Relaxed structures: NiAu2CuSn2

In NiAu2CuSn2, every Au atom was replaced by Co, Pd or Ag. Each began in the structure of NiAu2CuSn2, and the atoms and the lattice relaxed within its symmetry.

NiAu2CuSn2 (Immm), relaxed in TM (VASP):
{"group": "Immm", "cell": {"a": 3.912, "b": 4.145, "c": 12.733}, "sites": [["Au", "4i", 0, 0, 0.1357], ["Cu", "2b", 0, 0.5, 0.5], ["Ni", "2d", 0, 0.5, 0], ["Sn", "4i", 0, 0, 0.3511]]}

NiAg2CuSn2 (Immm), relaxed in r2SCAN (VASP):
{"group": "Immm", "cell": {"a": 4.014, "b": 4.23, "c": 12.662}, "sites": [["Ag", "4i", 0, 0, 0.1381], ["Cu", "2b", 0, 0.5, 0.5], ["Ni", "2d", 0, 0.5, 0], ["Sn", "4i", 0, 0, 0.3618]]}

NiAg2CuSn2 (Immm), relaxed in TM (VASP):
{"group": "Immm", "cell": {"a": 3.938, "b": 4.165, "c": 12.687}, "sites": [["Ag", "4i", 0, 0, 0.1385], ["Cu", "2b", 0, 0.5, 0.5], ["Ni", "2d", 0, 0.5, 0], ["Sn", "4i", 0, 0, 0.3587]]}

NiPd2CuSn2 (Immm), held on the lattice of NiAu2CuSn2, relaxed in PBEsol (VASP):
{"group": "Immm", "cell": {"a": 3.922, "b": 4.161, "c": 12.706}, "sites": [["Cu", "2b", 0, 0.5, 0.5], ["Ni", "2d", 0, 0.5, 0], ["Pd", "4i", 0, 0, 0.1339], ["Sn", "4i", 0, 0, 0.3493]]}
